Computed properties of CrMnSe2 (P-3m1)

The starting structure is that of MnTe (P6_3/mmc), with half of the Mn replaced by Cr and Te replaced by Se in one ordered arrangement.

We optimised the atoms and lattice with plane-wave PBE in VASP, keeping the symmetry. For comparison we relaxed it with the machine-learned potential PET-OMat-S.

Computing times, on virtual CPUs of a shared server
Method | k-points | One run
PBE (VASP) | 11×11×6 | 2.4 min on 1 CPU
PET-OMat-S | n/a | under 1 s on 1 CPU
One run is the wall time to compute the 4-atom cell from scratch, at fixed geometry with those k-points, plus any analysis of its bands, orbitals and charges, which differs between methods.

The density of states is a broadened average over interpolated bands, and can be 20% or more from the value at the Fermi level itself. The formation energy's elemental references include antiferromagnetic fcc Mn. The Fermi velocity is from interpolated bands, which at times puts it 10 to 20% too low. Bulk CrMnSe2 was computed with parallel spins. At its relaxed geometry under PBE, the lower of two antiparallel starts ends about 60 meV per magnetic atom lower, so the moment, gap and stability given are not the ground state's.

The crystal is trigonal (P-3m1). Its primitive cell in JSON:
{"lattice_angstrom": [[3.8013, 0.0, 0.0], [-1.9006, 3.292, 0.0], [0.0, 0.0, 5.9024]], "species": ["Cr", "Mn", "Se", "Se"], "fractional": [[0.0, 0.0, 0.5], [0.0, 0.0, 0.0], [0.3333, 0.6667, 0.2592], [0.6667, 0.3333, 0.7408]]}

Property | PBE | PET-OMat-S
Formation energy (eV/atom) | −0.341 | −0.342
Spin moment per atom (μB) | 1.88 | n/a
Volume per atom (Å³) | 18.47 | 18.87
Bulk modulus (GPa) | n/a | 37
Density of states at E_F (states/eV per atom) | 0.53 | n/a
Highest phonon at Γ (cm⁻¹) | n/a | 213
Mean Fermi velocity (10⁵ m/s) | 3.5 | n/a

It has no band gap in PBE, and the states at the Fermi level are mainly Cr d and Mn d.

At 0 K, PBE in the program Quantum ESPRESSO finds no imaginary vibration at the zone centre.